Crystal record: Zr4CoNi3Bi4 (P-43m)

This crystal was derived from ZrNiBi (F-43m) by replacing 25% of the Ni by Co in an ordered pattern.

Method
Structure relaxed by r2SCAN in a DFT program. Relaxed separately: the hybrid HSE06, PBEsol and the machine-learned potential MACE-MPA-0.

Computing times, on virtual CPUs of a shared AMD EPYC server
Method | k-points | One run
r2SCAN | 5×5×5 | 64 s on 1 CPU
PBEsol | 5×5×5 | 45 s on 1 CPU
HSE06 | 5×5×5 | 83 s on 8 CPUs
MACE-MPA-0 | n/a | under 1 s on 1 CPU
One run is the wall time to compute the 12-atom cell from scratch, at fixed geometry with those k-points, plus any analysis of its bands, orbitals and charges, which differs between methods.

The properties listed below are for a state with no moment on Co or Ni. HSE06 tends to make a metal's bands too wide and its moments too large, so a GGA is often nearer to measurement. The density of states is a broadened average over interpolated bands, and can be 20% or more from the value at the Fermi level itself.

Structure
The crystal is cubic (P-43m). Its primitive cell in extended XYZ format, in Å:
12
Lattice="0 0 6.2268 6.2268 0 0 0 6.2268 0" pbc="T T T"
Co 4.67 4.67 4.67
Ni 1.557 1.557 4.67
Ni 4.67 1.557 1.557
Ni 1.557 4.67 1.557
Zr 6.185 6.185 6.185
Zr 3.155 3.155 6.185
Zr 6.185 3.155 3.155
Zr 3.155 6.185 3.155
Bi 3.091 3.091 3.091
Bi 0.023 0.023 3.091
Bi 3.091 0.023 0.023
Bi 0.023 3.091 0.023

Properties
Property | r2SCAN | HSE06 | PBEsol | MACE-MPA-0
Formation energy (eV/atom) | −0.391 | −0.439 | −0.407 | −0.373
Volume per atom (Å³) | 20.12 | 19.81 | 19.68 | 20.36
Bulk modulus (GPa) | 118 | n/a | 121 | 124
Density of states within 0.4 eV of E_F (states/eV per atom) | 0.60 | 0.43 | 0.63 | n/a
Shear modulus (GPa) | 55 | n/a | 56 | 57
Debye temperature from elasticity (K) | 289 | n/a | 289 | 294

It has no band gap in r2SCAN. It has none in HSE06 either.

Stability
At 0 K, PBEsol finds no imaginary vibration at the zone centre.